KGe3VO9 (P-6c2)

The starting structure is that of KGe3TaO9 (P-6c2), with Ta replaced by V.

Method
VASP relaxed the atoms and the lattice in PBE+U, with PBE PAW potentials (O, K_sv, V_pv, Ge_d), a 520 eV cutoff, Gaussian smearing of 0.05 eV, U = 3.25 eV on V d and 4×4×2 k-points along the computed cell's own vectors. r2SCAN was run once at that geometry, with no U, from the same starting spins. The spins are collinear and spin–orbit coupling is left out, so no moment has an orbital part. An atom's moment is the part within a sphere round it, so the atoms' moments needn't add up to the cell's.

Computing times, on virtual CPUs of a shared server
Method | k-points | Work | Runs | Total CPU time
PBE+U (VASP) | 4×4×2 | 1 cell of 28 atoms, relaxed | 3 | 71 min
r2SCAN (VASP) | 4×4×2 | 1 cell of 28 atoms, fixed geometry | 1 | 50 min
A total includes any relaxation, mostly from another method's geometry, and further runs for band edges, spin states, other properties or references, whose cells and meshes can differ.

The PBE+U formation energy is against the pure elements, each relaxed by the same method but with no U on V. It includes the fitted corrections of Wang et al. (2021) that the Materials Project uses: −0.687 eV for each O and −1.700 eV for each V. In a test on known compounds, such values lay typically 0.05 eV per atom from measured enthalpies, and over 0.18 in one case of ten. It doesn't show whether the crystal is stable against other compounds.

Structure
The crystal is hexagonal, P-6c2 (No. 188), with a = 6.974 Å, c = 10.051 Å. These and the sites are of the conventional cell, and the computed one has 28 atoms.

Element | Site | Position | Spin moment in PBE+U (μB) | Spin moment in r2SCAN (μB)
O | 6k | 0.2731, 0.1964, 1/4 | 0.00 | 0.00
O | 12l | 0.1024, 0.4488, 0.1061 | 0.00 | 0.00
K | 2e | 2/3, 1/3, 0 | 0.00 | 0.00
V | 2c | 1/3, 2/3, 0 | 0.00 | 0.00
Ge | 6k | 0.0849, 0.2979, 1/4 | 0.00 | 0.00

Results
Net spin moment of the 28-atom cell: PBE+U gives 0.00 μB, r2SCAN gives 0.00 μB
Formation energy: PBE+U gives −2.162 eV/atom
Volume: PBE+U gives 15.12 Å³ per atom

In PBE+U the state given has no atom with a moment of 0.1 μB or more, and a gap at the computed k-points. Its spins started with sizes of 3 μB on V. The crystal was first relaxed from a start with parallel spins, and one other pattern of signs was then tried at that geometry. That ended with much the same moments as the first. An order that wasn't tried may lie lower. The relaxation kept the symmetry of the atoms and their starting spins. Any distortions of under 0.02 Å were then averaged out.